Ca5NbO6 (C2/m)

Ca5NbO6 was modelled from Mg5VO6 (C2/m) by replacing V by Nb, then replacing Mg by Ca.

Structure relaxed by r2SCAN in the program VASP. Relaxed separately: PBEsol (Quantum ESPRESSO) and the machine-learned potential SevenNet-0.

Computing times, on virtual CPUs of a shared Intel Xeon server
Method | k-points | One run
r2SCAN (VASP) | 8×8×7 | not given
r2SCAN (GPAW) | 8×8×7 | 24 min on 8 CPUs
PBEsol (Quantum ESPRESSO) | 8×8×7 | not given
OFR2 (VASP) | 8×8×7 | not given
SevenNet-0 | n/a | under 1 s on 1 CPU
One run is the wall time to compute the 12-atom cell from scratch, at fixed geometry with those k-points, plus any analysis of its bands, orbitals and charges, which differs between methods.

The density of states is a broadened average over interpolated bands, and can be 20% or more from the value at the Fermi level itself.

data_Ca5NbO6
_symmetry_space_group_name_H-M 'C2/m'
_symmetry_Int_Tables_number 12
_cell_length_a 5.781
_cell_length_b 10.005
_cell_length_c 5.781
_cell_angle_alpha 90
_cell_angle_beta 109.54
_cell_angle_gamma 90
loop_
_atom_site_label
_atom_site_fract_x
_atom_site_fract_y
_atom_site_fract_z
O1 0.7382 0 0.2581
O2 0.2597 0.1596 0.2583
Ca1 0 0 0
Ca2 0 0.3335 0
Ca3 0 0.1667 0.5
Nb1 0 0.5 0.5

Property | Method and value
Formation energy (eV/atom) | r2SCAN gives −2.869, PBEsol gives −2.737, SevenNet-0 gives −2.601
Volume per atom (Å³) | r2SCAN gives 13.13, PBEsol gives 12.74, SevenNet-0 gives 13.43
Bulk modulus (GPa) | SevenNet-0 gives 112
Density of states within 0.4 eV of E_F (states/eV per atom) | r2SCAN gives 0.51, PBEsol gives 0.47

It has no band gap in r2SCAN, and the states at the Fermi level are mainly Nb d. The hybrid HSE06 in the program VASP has no result, as it failed a test of convergence. PBEsol+DMFT in the program w2dynamics has no result, as its moments came out too far above those with which the cell was relaxed.

At 0 K, SevenNet-0 finds no imaginary vibration at the zone centre.